Relaxed structures: Pt6AgZn

A uniaxial stress strained Pt6AgZn along [100]. Positive strain is tensile. The atoms and the rest of the lattice relaxed, so that the only stress is the imposed one.

Pt6AgZn (P4/mmm), -1% uniaxial strain along [100], relaxed in PBEsol (VASP):
{"group": "Pmmm", "cell": {"a": 3.87, "b": 3.927, "c": 7.835}, "sites": [["Ag", "1a", 0, 0, 0], ["Pt", "1f", 0.5, 0.5, 0], ["Pt", "1h", 0.5, 0.5, 0.5], ["Pt", "2r", 0, 0.5, 0.2565], ["Pt", "2s", 0.5, 0, 0.2578], ["Zn", "1c", 0, 0, 0.5]]}

Pt6AgZn (P4/mmm), -0.5% uniaxial strain along [100], relaxed in PBEsol (VASP):
{"group": "Pmmm", "cell": {"a": 3.889, "b": 3.918, "c": 7.82}, "sites": [["Ag", "1a", 0, 0, 0], ["Pt", "1f", 0.5, 0.5, 0], ["Pt", "1h", 0.5, 0.5, 0.5], ["Pt", "2r", 0, 0.5, 0.2568], ["Pt", "2s", 0.5, 0, 0.2575], ["Zn", "1c", 0, 0, 0.5]]}

Pt6AgZn (P4/mmm), +0.5% uniaxial strain along [100], relaxed in PBEsol (VASP):
{"group": "Pmmm", "cell": {"a": 3.9, "b": 3.929, "c": 7.792}, "sites": [["Ag", "1a", 0, 0, 0], ["Pt", "1f", 0.5, 0.5, 0], ["Pt", "1h", 0.5, 0.5, 0.5], ["Pt", "2r", 0, 0.5, 0.2569], ["Pt", "2s", 0.5, 0, 0.2575], ["Zn", "1c", 0, 0, 0.5]]}

Pt6AgZn (P4/mmm), +1% uniaxial strain along [100], relaxed in PBEsol (VASP):
{"group": "Pmmm", "cell": {"a": 3.891, "b": 3.948, "c": 7.778}, "sites": [["Ag", "1a", 0, 0, 0], ["Pt", "1f", 0.5, 0.5, 0], ["Pt", "1h", 0.5, 0.5, 0.5], ["Pt", "2r", 0, 0.5, 0.2566], ["Pt", "2s", 0.5, 0, 0.2579], ["Zn", "1c", 0, 0, 0.5]]}

Pt6AgZn (P4/mmm), +1% uniaxial strain along [100], other dimensions held, relaxed in PBEsol (VASP):
{"group": "Pmmm", "cell": {"a": 3.909, "b": 3.948, "c": 7.805}, "sites": [["Ag", "1a", 0, 0, 0], ["Pt", "1f", 0.5, 0.5, 0], ["Pt", "1h", 0.5, 0.5, 0.5], ["Pt", "2r", 0, 0.5, 0.2568], ["Pt", "2s", 0.5, 0, 0.2577], ["Zn", "1c", 0, 0, 0.5]]}
